Relaxed structures: CoWP

A uniaxial stress strained CoWP along [010]. Positive strain is tensile. Indices refer to the conventional cell of the ordered crystal (Pnma). The atoms and the rest of the lattice relaxed, so that the only stress is the imposed one.

CoWP (Pnma), relaxed in PW91 (SIESTA):
{"group": "Pnma", "cell": {"a": 5.808, "b": 3.768, "c": 6.766}, "sites": [["Co", "4c", 0.1409, 0.75, 0.9303], ["P", "4c", 0.2325, 0.25, 0.1207], ["W", "4c", 0.0321, 0.75, 0.3313]]}

CoWP (Pnma), +1% uniaxial strain along [010], relaxed in PBEsol (VASP):
{"group": "Pnma", "cell": {"a": 5.711, "b": 3.748, "c": 6.673}, "sites": [["Co", "4c", 0.1416, 0.75, 0.9308], ["P", "4c", 0.2323, 0.25, 0.1206], ["W", "4c", 0.0311, 0.75, 0.3296]]}

CoWP (Pnma), +1% uniaxial strain along [010], relaxed in PW91 (SIESTA):
{"group": "Pnma", "cell": {"a": 5.781, "b": 3.806, "c": 6.755}, "sites": [["Co", "4c", 0.1404, 0.75, 0.9304], ["P", "4c", 0.2337, 0.25, 0.1207], ["W", "4c", 0.032, 0.75, 0.3305]]}

CoWP (Pnma), +2% uniaxial strain along [010], relaxed in PBEsol (VASP):
{"group": "Pnma", "cell": {"a": 5.686, "b": 3.785, "c": 6.663}, "sites": [["Co", "4c", 0.1411, 0.75, 0.9309], ["P", "4c", 0.2334, 0.25, 0.1207], ["W", "4c", 0.0311, 0.75, 0.329]]}

CoWP (Pnma), +2% uniaxial strain along [010], relaxed in PW91 (SIESTA):
{"group": "Pnma", "cell": {"a": 5.755, "b": 3.844, "c": 6.746}, "sites": [["Co", "4c", 0.1398, 0.75, 0.9306], ["P", "4c", 0.2349, 0.25, 0.1209], ["W", "4c", 0.0319, 0.75, 0.3299]]}

CoWP (Pnma), +3% uniaxial strain along [010], relaxed in PBEsol (VASP):
{"group": "Pnma", "cell": {"a": 5.662, "b": 3.822, "c": 6.654}, "sites": [["Co", "4c", 0.1407, 0.75, 0.931], ["P", "4c", 0.2345, 0.25, 0.121], ["W", "4c", 0.0311, 0.75, 0.3284]]}

CoWP (Pnma), +3% uniaxial strain along [010], relaxed in PW91 (SIESTA):
{"group": "Pnma", "cell": {"a": 5.73, "b": 3.881, "c": 6.738}, "sites": [["Co", "4c", 0.1391, 0.75, 0.9307], ["P", "4c", 0.2361, 0.25, 0.1211], ["W", "4c", 0.0318, 0.75, 0.3293]]}

CoWP (Pnma), +3% uniaxial strain along [010], other dimensions held, relaxed in PBEsol (VASP):
{"group": "Pnma", "cell": {"a": 5.737, "b": 3.822, "c": 6.685}, "sites": [["Co", "4c", 0.1404, 0.75, 0.9306], ["P", "4c", 0.2333, 0.25, 0.1209], ["W", "4c", 0.0319, 0.75, 0.3298]]}

CoWP (Pnma), +3% uniaxial strain along [010], other dimensions held, relaxed in PW91 (SIESTA):
{"group": "Pnma", "cell": {"a": 5.808, "b": 3.881, "c": 6.766}, "sites": [["Co", "4c", 0.1389, 0.75, 0.9302], ["P", "4c", 0.2348, 0.25, 0.121], ["W", "4c", 0.0326, 0.75, 0.3309]]}
